Relaxed structures: Ta5Ag3

Biaxial strain was applied to Ta5Ag3 in the (010) plane. Positive strain is tensile. Indices refer to the conventional cell of the ordered crystal (C2/m). On the cubic axes of the simpler crystal in which Ta and Ag aren't told apart, (010) is of the type {110}. The atoms and the rest of the lattice relaxed, so that the only stress is the imposed one.

Ta5Ag3 (C2/m), relaxed in PBEsol (Quantum ESPRESSO):
{"group": "C2/m", "cell": {"a": 10.071, "b": 4.672, "c": 6.355, "beta": 112.19}, "sites": [["Ag", "2a", 0, 0, 0], ["Ag", "4i", 0.2492, 0, 0.3853], ["Ta", "2c", 0, 0, 0.5], ["Ta", "4i", 0.0163, 0.5, 0.764], ["Ta", "4i", 0.2479, 0, 0.8659]]}

Ta5Ag3 (C2/m), -0.8% biaxial strain in the (010) plane, relaxed in r2SCAN (VASP):
{"group": "C2/m", "cell": {"a": 10.081, "b": 4.738, "c": 6.399, "beta": 112.81}, "sites": [["Ag", "2a", 0, 0, 0], ["Ag", "4i", 0.249, 0, 0.3857], ["Ta", "2c", 0, 0, 0.5], ["Ta", "4i", 0.0167, 0.5, 0.7659], ["Ta", "4i", 0.2473, 0, 0.8657]]}

Ta5Ag3 (C2/m), -0.8% biaxial strain in the (010) plane, relaxed in PBEsol (Quantum ESPRESSO):
{"group": "C2/m", "cell": {"a": 9.99, "b": 4.704, "c": 6.304, "beta": 112.2}, "sites": [["Ag", "2a", 0, 0, 0], ["Ag", "4i", 0.2489, 0, 0.385], ["Ta", "2c", 0, 0, 0.5], ["Ta", "4i", 0.0157, 0.5, 0.7641], ["Ta", "4i", 0.2477, 0, 0.8661]]}

Ta5Ag3 (C2/m), +0.8% biaxial strain in the (010) plane, relaxed in r2SCAN (VASP):
{"group": "C2/m", "cell": {"a": 10.243, "b": 4.67, "c": 6.502, "beta": 112.81}, "sites": [["Ag", "2a", 0, 0, 0], ["Ag", "4i", 0.2496, 0, 0.3863], ["Ta", "2c", 0, 0, 0.5], ["Ta", "4i", 0.018, 0.5, 0.7652], ["Ta", "4i", 0.2478, 0, 0.8654]]}

Ta5Ag3 (C2/m), +0.8% biaxial strain in the (010) plane, relaxed in PBEsol (Quantum ESPRESSO):
{"group": "C2/m", "cell": {"a": 10.152, "b": 4.64, "c": 6.406, "beta": 112.2}, "sites": [["Ag", "2a", 0, 0, 0], ["Ag", "4i", 0.2494, 0, 0.3855], ["Ta", "2c", 0, 0, 0.5], ["Ta", "4i", 0.0169, 0.5, 0.7635], ["Ta", "4i", 0.2482, 0, 0.8658]]}

Ta5Ag3 (C2/m), +1.6% biaxial strain in the (010) plane, relaxed in r2SCAN (VASP):
{"group": "C2/m", "cell": {"a": 10.325, "b": 4.635, "c": 6.554, "beta": 112.81}, "sites": [["Ag", "2a", 0, 0, 0], ["Ag", "4i", 0.2498, 0, 0.3865], ["Ta", "2c", 0, 0, 0.5], ["Ta", "4i", 0.0187, 0.5, 0.7645], ["Ta", "4i", 0.2482, 0, 0.8654]]}

Ta5Ag3 (C2/m), +1.6% biaxial strain in the (010) plane, relaxed in PBEsol (Quantum ESPRESSO):
{"group": "C2/m", "cell": {"a": 10.232, "b": 4.606, "c": 6.457, "beta": 112.2}, "sites": [["Ag", "2a", 0, 0, 0], ["Ag", "4i", 0.2495, 0, 0.3857], ["Ta", "2c", 0, 0, 0.5], ["Ta", "4i", 0.0175, 0.5, 0.7629], ["Ta", "4i", 0.2486, 0, 0.8657]]}

Ta5Ag3 (C2/m), +1.6% biaxial strain in the (010) plane, other dimensions held, relaxed in r2SCAN (VASP):
{"group": "C2/m", "cell": {"a": 10.325, "b": 4.704, "c": 6.554, "beta": 112.81}, "sites": [["Ag", "2a", 0, 0, 0], ["Ag", "4i", 0.2498, 0.5, 0.6128], ["Ta", "2c", 0, 0, 0.5], ["Ta", "4i", 0.0192, 0.5, 0.7665], ["Ta", "4i", 0.2474, 0, 0.8653]]}

Ta5Ag3 (C2/m), +1.6% biaxial strain in the (010) plane, other dimensions held, relaxed in PBEsol (Quantum ESPRESSO):
{"group": "C2/m", "cell": {"a": 10.232, "b": 4.672, "c": 6.457, "beta": 112.2}, "sites": [["Ag", "2a", 0, 0, 0], ["Ag", "4i", 0.2499, 0, 0.3864], ["Ta", "2c", 0, 0, 0.5], ["Ta", "4i", 0.018, 0.5, 0.7647], ["Ta", "4i", 0.2479, 0, 0.8657]]}
